Relaxed structures: KZnP

In KZnP, every K atom was replaced by Rb or Cs. Each began in the structure of KZnP, and the atoms and the lattice relaxed within its symmetry.

KZnP (P63/mmc), relaxed in WC (GPAW):
{"group": "P6_3/mmc", "cell": {"a": 4.039, "c": 10.046}, "sites": [["K", "2a", 0, 0, 0], ["P", "2d", "1/3", "2/3", 0.75], ["Zn", "2c", "1/3", "2/3", 0.25]]}

KZnP (P63/mmc), relaxed in TM (VASP):
{"group": "P6_3/mmc", "cell": {"a": 4.057, "c": 9.875}, "sites": [["K", "2a", 0, 0, 0], ["P", "2d", "1/3", "2/3", 0.75], ["Zn", "2c", "1/3", "2/3", 0.25]]}

RbZnP (P63/mmc), relaxed in PBEsol (Quantum ESPRESSO):
{"group": "P6_3/mmc", "cell": {"a": 4.057, "c": 10.679}, "sites": [["P", "2d", "1/3", "2/3", 0.75], ["Rb", "2a", 0, 0, 0], ["Zn", "2c", "1/3", "2/3", 0.25]]}

RbZnP (P63/mmc), relaxed in WC (GPAW):
{"group": "P6_3/mmc", "cell": {"a": 4.061, "c": 10.717}, "sites": [["P", "2d", "1/3", "2/3", 0.75], ["Rb", "2a", 0, 0, 0], ["Zn", "2c", "1/3", "2/3", 0.25]]}

RbZnP (P63/mmc), relaxed in TM (VASP):
{"group": "P6_3/mmc", "cell": {"a": 4.07, "c": 10.62}, "sites": [["P", "2d", "1/3", "2/3", 0.75], ["Rb", "2a", 0, 0, 0], ["Zn", "2c", "1/3", "2/3", 0.25]]}

CsZnP (P63/mmc), relaxed in PBEsol (Quantum ESPRESSO):
{"group": "P6_3/mmc", "cell": {"a": 4.065, "c": 11.409}, "sites": [["Cs", "2a", 0, 0, 0], ["P", "2d", "1/3", "2/3", 0.75], ["Zn", "2c", "1/3", "2/3", 0.25]]}

CsZnP (P63/mmc), relaxed in WC (GPAW):
{"group": "P6_3/mmc", "cell": {"a": 4.072, "c": 11.446}, "sites": [["Cs", "2a", 0, 0, 0], ["P", "2d", "1/3", "2/3", 0.75], ["Zn", "2c", "1/3", "2/3", 0.25]]}

CsZnP (P63/mmc), relaxed in TM (VASP):
{"group": "P6_3/mmc", "cell": {"a": 4.077, "c": 11.425}, "sites": [["Cs", "2a", 0, 0, 0], ["P", "2d", "1/3", "2/3", 0.75], ["Zn", "2c", "1/3", "2/3", 0.25]]}

RbZnP (P63/mmc), held on the lattice of KZnP, relaxed in PBEsol (Quantum ESPRESSO):
{"group": "P6_3/mmc", "cell": {"a": 4.035, "c": 10.001}, "sites": [["P", "2d", "1/3", "2/3", 0.75], ["Rb", "2a", 0, 0, 0], ["Zn", "2c", "1/3", "2/3", 0.25]]}

RbZnP (P63/mmc), held on the lattice of KZnP, relaxed in WC (GPAW):
{"group": "P6_3/mmc", "cell": {"a": 4.039, "c": 10.046}, "sites": [["P", "2d", "1/3", "2/3", 0.75], ["Rb", "2a", 0, 0, 0], ["Zn", "2c", "1/3", "2/3", 0.25]]}

RbZnP (P63/mmc), held on the lattice of KZnP, relaxed in TM (VASP):
{"group": "P6_3/mmc", "cell": {"a": 4.057, "c": 9.876}, "sites": [["P", "2d", "1/3", "2/3", 0.75], ["Rb", "2a", 0, 0, 0], ["Zn", "2c", "1/3", "2/3", 0.25]]}
